IrAl2Cu3 (P3m1)

IrAl2Cu3 was derived from IrCo2Cu3 (P3m1; itself made from Co by substitution) by replacing Co by Al.

How was it computed?
PBE: plane-wave DFT (VASP), gave the structure
PET-OMat-S: machine-learned potential, relaxed for itself

Computing times, on virtual CPUs of a shared server
Method | k-points | Work | Runs | Total CPU time
PBE (VASP) | 16×16×3 | 6 cells of 6 atoms, relaxed | 38 | 4.2 h
LAK (VASP) | 16×16×3 | 6 cells of 6 atoms, fixed geometry | 18 | 4.7 h
PET-OMat-S | n/a | 6 cells of 6 atoms, relaxed, some with phonons and elastic constants | 171 | 0.6 min
This crystal was computed as one of a series. A total includes any relaxation, mostly from another method's geometry, and further runs for band edges, spin states, other properties or references, whose cells and meshes can differ.

The density of states is a broadened average over interpolated bands, and can be 20% or more from the value at the Fermi level itself.

Where are the atoms?
The crystal is trigonal (P3m1). Its primitive cell in POSCAR format:
IrAl2Cu3
1.0
2.7785 0 0
-1.3892 2.4062 0
0 0 12.1834
Al Cu Ir
2 3 1
Direct
0.6667 0.3333 0.4189
0.3333 0.6667 0.9141
0.6667 0.3333 0.0779
0.3333 0.6667 0.5832
0.6667 0.3333 0.7497
0.3333 0.6667 0.2562

What does the calculation predict?
Method | Formation energy (eV/atom) | Volume per atom (Å³) | Bulk modulus (GPa) | Density of states at E_F (states/eV per atom)
PBE | −0.163 | 13.58 | n/a | 0.39
PET-OMat-S | −0.169 | 13.47 | 143 | n/a

It has no band gap in PBE.

What is known of its stability?
At 0 K, PET-OMat-S finds no imaginary vibration in a supercell of 24 atoms.